Computed properties of W2TiS2Se2Te2 (P3m1)

W2TiS2Se2Te2 was derived from W2MoS2Se2Te2 (P3m1) by replacing Mo by Ti.

Structure relaxed by r2SCAN+D3(BJ) in the program VASP. Relaxed separately: rev-vdW-DF2 (VASP).

Computing times, on virtual CPUs of a shared Intel Xeon server
Method | k-points | One run
r2SCAN+D3(BJ) (VASP) | 11×11×2 | not given
r2SCAN+D3(BJ) (GPAW) | 11×11×2 | 5 min on 8 CPUs
rev-vdW-DF2 (VASP) | 11×11×2 | not given
HLE17 (VASP) | 11×11×2 | not given
PBEsol+DMFT (w2dynamics) | 12×12×2 | not given
One run is the wall time to compute the 9-atom cell from scratch, at fixed geometry with those k-points, plus any analysis of its bands, orbitals and charges, which differs between methods. DMFT's k-points and times are for primitive cells, which can have fewer atoms, and one run covers its bands and all the iterations of its loop.

r2SCAN+D3(BJ) tends to overstate a metal's moments. The formation energy's elemental references include the S8 molecule. The density of states is a broadened average over interpolated bands, and can be 20% or more from the value at the Fermi level itself. The spins were started parallel, and another order may lie lower.

The crystal is trigonal (P3m1). Its primitive cell in JSON:
{"lattice_angstrom": [[-1.6528, -2.8627, 0.0], [3.3056, 0.0, 0.0], [0.0, 0.0, 20.7157]], "species": ["S", "S", "Se", "Se", "Ti", "Te", "Te", "W", "W"], "fractional": [[0.3333, 0.6667, 0.0763], [0.3333, 0.6667, 0.9298], [0.0, 0.0, 0.2275], [0.0, 0.0, 0.3881], [0.0, 0.0, 0.6477], [0.3333, 0.6667, 0.5508], [0.3333, 0.6667, 0.7449], [0.0, 0.0, 0.003], [0.3333, 0.6667, 0.3078]]}

Formation energy (eV/atom): r2SCAN+D3(BJ) gives −0.653, rev-vdW-DF2 gives −0.614
Spin moment per atom (μB): r2SCAN+D3(BJ) gives 0.13, rev-vdW-DF2 gives 0.04
Volume per atom (Å³): r2SCAN+D3(BJ) gives 21.78, rev-vdW-DF2 gives 21.75
Density of states at E_F (states/eV per atom): r2SCAN+D3(BJ) gives 0.31, rev-vdW-DF2 gives 0.45

It has no band gap in r2SCAN+D3(BJ), and the states at the Fermi level are mainly Ti d and Te p. The hybrid HSE06+D3(BJ) in the program VASP has no result, as it failed a test of convergence. Dynamical mean-field theory (PBEsol+DMFT in w2dynamics; U = 3.7 eV and J = 0.57 eV on Ti d; a static U of 3 eV on S p and 3 eV on Se p and 2 eV on Te p) describes the paramagnet at 600 K. Such results depend on U and J, and some true Mott insulators stay metals. The paramagnet is a Fermi liquid. It has a mass enhancement of 1.2 and no large unscreened d moment.